Crystal record: TiTe5 (Cmmm)

This crystal was derived from PtTe5 (Cmmm) by replacing Pt by Ti.

We optimised the atoms and lattice with plane-wave PBEsol in GPAW, keeping the symmetry. We then ran the hybrid HSE03 (VASP) on the result. For comparison we relaxed it with the machine-learned potential MACE-MPA-0 and r2SCAN (VASP).

Computing times, on virtual CPUs of a shared Intel Xeon server
Method | k-points | One run
PBEsol (GPAW) | 9×6×9 | 2.9 min on 8 CPUs
r2SCAN (VASP) | 9×6×9 | not given
HSE03 (VASP) | 5×3×5 | not given
MACE-MPA-0 | n/a | under 1 s on 1 CPU
One run is the wall time to compute the 6-atom cell from scratch, at fixed geometry with those k-points, plus any analysis of its bands, orbitals and charges, which differs between methods.

In a related crystal, the density of states at E_F still moved on a denser k-mesh. HSE03 is the screened hybrid HSE with about the range that was first printed for it, which is shorter than HSE06's. The density of states is a broadened average over interpolated bands, and can be 20% or more from the value at the Fermi level itself. Bulk TiTe5 was computed with parallel spins. At its relaxed geometry under PBEsol, one antiparallel start ends about 45 meV per magnetic atom higher, and no other order was tried.

The crystal is orthorhombic (Cmmm). Its primitive cell in fractional coordinates:
a, b, c = 3.889, 5.993, 7.525 Å; α, β, γ = 90°, 75.03°, 90°
Te 0 0.5 0
Te 0.3629 0 0.2742
Te 0.6371 0 0.7258
Te 0.3287 0.5 0.3426
Te 0.6713 0.5 0.6574
Ti 0 0 0

Formation energy (eV/atom): PBEsol gives −0.199, MACE-MPA-0 gives −0.264, r2SCAN gives −0.242
Spin moment per atom (μB): PBEsol gives 0.15, HSE03 gives 0.24, r2SCAN gives 0.22
Volume per atom (Å³): PBEsol gives 28.23, MACE-MPA-0 gives 29.85, r2SCAN gives 30.04
Bulk modulus (GPa): MACE-MPA-0 gives 43
Density of states at E_F (states/eV per atom): PBEsol gives 0.72, r2SCAN gives 0.61

It has no band gap in PBEsol, and the states at the Fermi level are mainly Ti d and Te p. The hybrid HSE06 in the program VASP has no result, as it failed a test of convergence.

At 0 K, MACE-MPA-0 finds it unstable, with imaginary vibration at the zone centre (down to 41i cm⁻¹).